Relaxed structures: LaVO4

In LaVO4, one La atom in 6 was replaced by Ca or Sr. All runs used one cell of 36 atoms, in which the atoms and the lattice relaxed.

LaVO4 (I41/amd), relaxed in r2SCAN+rVV10:
{"group": "I4_1/amd", "origin": 2, "cell": {"a": 7.434, "c": 6.535}, "sites": [["La", "4a", 0, 0.25, 0.875], ["O", "16h", 0, 0.0724, 0.2088], ["V", "4b", 0, 0.25, 0.375]]}

Ca substituting for La in LaVO4 (I41/amd), 1 in 6, spin-polarized, relaxed in r2SCAN:
{"group": "I-4m2", "cell": {"a": 7.433, "c": 19.611}, "sites": [["Ca", "2d", 0, 0.5, 0.75], ["La", "2b", 0, 0, 0.5], ["La", "4e", 0, 0, 0.1682], ["La", "4f", 0, 0.5, 0.0823], ["O", "8i", 0, 0.1776, 0.0553], ["O", "8i", 0, 0.1783, 0.7209], ["O", "8i", 0, 0.1784, 0.3895], ["O", "8i", 0, 0.3212, 0.86], ["O", "8i", 0, 0.3228, 0.5295], ["O", "8i", 0, 0.3229, 0.1945], ["V", "2a", 0, 0, 0], ["V", "2c", 0, 0.5, 0.25], ["V", "4e", 0, 0, "1/3"], ["V", "4f", 0, 0.5, 0.5861]]}

Ca substituting for La in LaVO4 (I41/amd), 1 in 6, spin-polarized, relaxed in PBEsol:
{"group": "I-4m2", "cell": {"a": 7.4, "c": 19.448}, "sites": [["Ca", "2d", 0, 0.5, 0.75], ["La", "2b", 0, 0, 0.5], ["La", "4e", 0, 0, 0.1681], ["La", "4f", 0, 0.5, 0.0823], ["O", "8i", 0, 0.1781, 0.0559], ["O", "8i", 0, 0.1787, 0.7216], ["O", "8i", 0, 0.1788, 0.3901], ["O", "8i", 0, 0.3203, 0.8598], ["O", "8i", 0, 0.3224, 0.5287], ["O", "8i", 0, 0.3224, 0.1939], ["V", "2a", 0, 0, 0], ["V", "2c", 0, 0.5, 0.25], ["V", "4e", 0, 0, 0.3333], ["V", "4f", 0, 0.5, 0.5859]]}

Ca substituting for La in LaVO4 (I41/amd), 1 in 6, spin-polarized, relaxed in r2SCAN+rVV10:
{"group": "I-4m2", "cell": {"a": 7.399, "c": 19.578}, "sites": [["Ca", "2d", 0, 0.5, 0.75], ["La", "2b", 0, 0, 0.5], ["La", "4e", 0, 0, 0.1682], ["La", "4f", 0, 0.5, 0.0823], ["O", "8i", 0, 0.1781, 0.0554], ["O", "8i", 0, 0.1789, 0.3895], ["O", "8i", 0, 0.1793, 0.7209], ["O", "8i", 0, 0.3207, 0.8598], ["O", "8i", 0, 0.3222, 0.5295], ["O", "8i", 0, 0.3223, 0.1944], ["V", "2a", 0, 0, 0], ["V", "2c", 0, 0.5, 0.25], ["V", "4e", 0, 0, 0.3333], ["V", "4f", 0, 0.5, 0.5862]]}

Ca substituting for La in LaVO4 (I41/amd), 1 in 6, spin-polarized, relaxed in HSE06 (doubtful: the cells may be in different spin or electronic states, so their differences needn't come from the stated change):
{"group": "I-4m2", "cell": {"a": 7.435, "c": 19.53}, "sites": [["Ca", "2d", 0, 0.5, 0.75], ["La", "2b", 0, 0, 0.5], ["La", "4e", 0, 0, 0.1678], ["La", "4f", 0, 0.5, 0.0829], ["O", "8i", 0, 0.1762, 0.7207], ["O", "8i", 0, 0.1765, 0.0552], ["O", "8i", 0, 0.1768, 0.39], ["O", "8i", 0, 0.3224, 0.8607], ["O", "8i", 0, 0.3241, 0.5291], ["O", "8i", 0, 0.3242, 0.1946], ["V", "2a", 0, 0, 0], ["V", "2c", 0, 0.5, 0.25], ["V", "4e", 0, 0, 0.333], ["V", "4f", 0, 0.5, 0.5865]]}

Sr substituting for La in LaVO4 (I41/amd), 1 in 6, spin-polarized, relaxed in r2SCAN:
{"group": "I-4m2", "cell": {"a": 7.471, "c": 19.706}, "sites": [["La", "2b", 0, 0, 0.5], ["La", "4e", 0, 0, 0.1677], ["La", "4f", 0, 0.5, 0.0834], ["O", "8i", 0, 0.1741, 0.7215], ["O", "8i", 0, 0.177, 0.0552], ["O", "8i", 0, 0.1779, 0.3895], ["O", "8i", 0, 0.3196, 0.8644], ["O", "8i", 0, 0.323, 0.5271], ["O", "8i", 0, 0.3233, 0.1947], ["Sr", "2d", 0, 0.5, 0.75], ["V", "2a", 0, 0, 0], ["V", "2c", 0, 0.5, 0.25], ["V", "4e", 0, 0, 0.3337], ["V", "4f", 0, 0.5, 0.5829]]}

Sr substituting for La in LaVO4 (I41/amd), 1 in 6, spin-polarized, relaxed in PBEsol:
{"group": "I-4m2", "cell": {"a": 7.436, "c": 19.539}, "sites": [["La", "2b", 0, 0, 0.5], ["La", "4e", 0, 0, 0.1676], ["La", "4f", 0, 0.5, 0.0834], ["O", "8i", 0, 0.1746, 0.7222], ["O", "8i", 0, 0.1775, 0.0558], ["O", "8i", 0, 0.1784, 0.39], ["O", "8i", 0, 0.3187, 0.8641], ["O", "8i", 0, 0.3225, 0.5264], ["O", "8i", 0, 0.3228, 0.1941], ["Sr", "2d", 0, 0.5, 0.75], ["V", "2a", 0, 0, 0], ["V", "2c", 0, 0.5, 0.25], ["V", "4e", 0, 0, 0.3336], ["V", "4f", 0, 0.5, 0.5828]]}

Sr substituting for La in LaVO4 (I41/amd), 1 in 6, spin-polarized, relaxed in r2SCAN+rVV10:
{"group": "I-4m2", "cell": {"a": 7.437, "c": 19.675}, "sites": [["La", "2b", 0, 0, 0.5], ["La", "4e", 0, 0, 0.1677], ["La", "4f", 0, 0.5, 0.0834], ["O", "8i", 0, 0.1749, 0.7215], ["O", "8i", 0, 0.1776, 0.0552], ["O", "8i", 0, 0.1785, 0.3895], ["O", "8i", 0, 0.3191, 0.8642], ["O", "8i", 0, 0.3224, 0.5271], ["O", "8i", 0, 0.3227, 0.1947], ["Sr", "2d", 0, 0.5, 0.75], ["V", "2a", 0, 0, 0], ["V", "2c", 0, 0.5, 0.25], ["V", "4e", 0, 0, 0.3336], ["V", "4f", 0, 0.5, 0.583]]}

Sr substituting for La in LaVO4 (I41/amd), 1 in 6, spin-polarized, relaxed in HSE06:
{"group": "I-4m2", "cell": {"a": 7.479, "c": 19.608}, "sites": [["La", "2b", 0, 0, 0.5], ["La", "4e", 0, 0, 0.1679], ["La", "4f", 0, 0.5, 0.0844], ["O", "8i", 0, 0.1728, 0.7218], ["O", "8i", 0, 0.1754, 0.0552], ["O", "8i", 0, 0.1763, 0.3892], ["O", "8i", 0, 0.3213, 0.8651], ["O", "8i", 0, 0.3245, 0.5265], ["O", "8i", 0, 0.3246, 0.1949], ["Sr", "2d", 0, 0.5, 0.75], ["V", "2a", 0, 0, 0], ["V", "2c", 0, 0.5, 0.25], ["V", "4e", 0, 0, 0.3336], ["V", "4f", 0, 0.5, 0.5815]]}
